TaNbW2S8 (Cmmm)

This crystal was modelled from TaNbW2O8 (Cmmm; itself made from NbO2 by substitution) by replacing O by S.

The geometry is from LDA (VASP, 520 eV cutoff) under symmetry constraints. Values from the machine-learned potential PET-OMAD-S follow a separate relaxation.

Computing times, on virtual CPUs of a shared server
Method | k-points | One run
LDA (VASP) | 6×6×5 | 3.1 min on 2 CPUs
PET-OMAD-S | n/a | under 1 s on 1 CPU
One run is the wall time to compute the 12-atom cell from scratch, at fixed geometry with those k-points, plus any analysis of its bands, orbitals and charges, which differs between methods.

A machine-learned potential finds that this structure, once disturbed, distorts and gains at least 9 meV per atom. The density of states is a broadened average over interpolated bands, and can be 20% or more from the value at the Fermi level itself. The formation energy's elemental references include the S8 molecule.

Property | LDA | PET-OMAD-S
Formation energy (eV/atom) | −0.848 | n/a
Volume per atom (Å³) | 18.73 | 18.85
Bulk modulus (GPa) | n/a | 129
Density of states within 0.4 eV of E_F (states/eV per atom) | 0.44 | n/a

It has no band gap in LDA, and the states at the Fermi level are mainly W d and S p.

At 0 K, PET-OMAD-S finds no imaginary vibration at the zone centre.

The crystal is orthorhombic (Cmmm). Its primitive cell in POSCAR format:
TaNbW2S8
1.0
4.179 -4.1492 0
4.179 4.1492 0
0 0 6.4805
S Nb Ta W
8 1 1 2
Direct
0.2869 0.7131 0.7504
0.7852 0.7852 0
0.7131 0.2869 0.7504
0.2148 0.2148 0
0.2869 0.7131 0.2496
0.8051 0.8051 0.5
0.7131 0.2869 0.2496
0.1949 0.1949 0.5
0.5 0.5 0
0.5 0.5 0.5
0 0 0.78
0 0 0.22